Crystal record: Dy8CoGa3 (P63mc)

The starting structure is Materials Project mp-1191058.

VASP relaxed the atoms and the lattice in PBE, with PBE PAW potentials (Co, Ga_d, Dy_3), a 520 eV cutoff, Gaussian smearing of 0.1 eV and 3×3×4 k-points along the computed cell's own vectors. The spins are collinear and spin–orbit coupling is left out, so no moment has an orbital part. An atom's moment is the part within a sphere round it, so the atoms' moments needn't add up to the cell's.

Computing times, on virtual CPUs of a shared Intel Xeon server
Method | k-points | Work | Runs | Total CPU time
PBE (VASP) | 3×3×4 | 1 cell of 24 atoms, relaxed | 3 | 3.4 h
A total includes any relaxation, mostly from another method's geometry, and further runs for band edges, spin states, other properties or references, whose cells and meshes can differ.

The 4f electrons of Dy are frozen in the core, as in Dy³⁺, so no computed moment includes theirs. By Hund's rules the free ion has 10 μB, from spin and orbit together, and a crystal's field can lower that. The PBE formation energy is against the pure elements, each relaxed by the same method, and has no fitted corrections. In a test on known compounds, such values lay typically 0.05 eV per atom from measured enthalpies, and over 0.18 in one case of ten. It doesn't show whether the crystal is stable against other compounds.

The crystal is hexagonal (P63mc). Its 24-atom cell in JSON:
{"lattice_angstrom": [[10.0148, 0.0, 0.0], [-5.0074, 8.6731, 0.0], [0.0, 0.0, 6.9312]], "species": ["Co", "Co", "Ga", "Ga", "Ga", "Ga", "Ga", "Ga", "Dy", "Dy", "Dy", "Dy", "Dy", "Dy", "Dy", "Dy", "Dy", "Dy", "Dy", "Dy", "Dy", "Dy", "Dy", "Dy"], "fractional": [[0.6667, 0.3333, 0.9423], [0.3333, 0.6667, 0.4423], [0.8365, 0.6731, 0.4596], [0.8365, 0.1635, 0.4596], [0.3269, 0.1635, 0.4596], [0.1635, 0.3269, 0.9596], [0.1635, 0.8365, 0.9596], [0.6731, 0.8365, 0.9596], [0.8272, 0.6545, 0.0108], [0.8272, 0.1728, 0.0108], [0.3455, 0.1728, 0.0108], [0.1728, 0.3455, 0.5108], [0.1728, 0.8272, 0.5108], [0.6545, 0.8272, 0.5108], [0.6667, 0.3333, 0.3274], [0.3333, 0.6667, 0.8274], [0.5367, 0.0733, 0.7079], [0.5367, 0.4633, 0.7079], [0.9267, 0.4633, 0.7079], [0.4633, 0.9267, 0.2079], [0.4633, 0.5367, 0.2079], [0.0733, 0.5367, 0.2079], [0.0, 0.0, 0.733], [0.0, 0.0, 0.233]]}

Spin moments in μB, without the 4f electrons of Dy, in the same order of atoms:
PBE: 0.00 0.00 0.00 0.00 0.00 0.00 0.00 0.00 0.00 0.00 0.00 0.00 0.00 0.00 0.00 0.00 0.00 0.00 0.00 0.00 0.00 0.00 0.00 0.00

Net spin moment of the 24-atom cell, without the 4f electrons of Dy: PBE gives 0.00 μB
Formation energy: PBE gives −0.409 eV/atom
Volume: PBE gives 25.09 Å³ per atom

In PBE the state given has no atom with a moment of 0.1 μB or more, and no gap or one of under 0.1 eV. Its spins started with sizes of 2.5 μB on Co. The crystal was first relaxed from a start with parallel spins, and one other pattern of signs was then tried at that geometry. That ended with much the same moments as the first. An order that wasn't tried may lie lower. The relaxation kept the symmetry of the atoms and their starting spins. Any distortions of under 0.02 Å were then averaged out.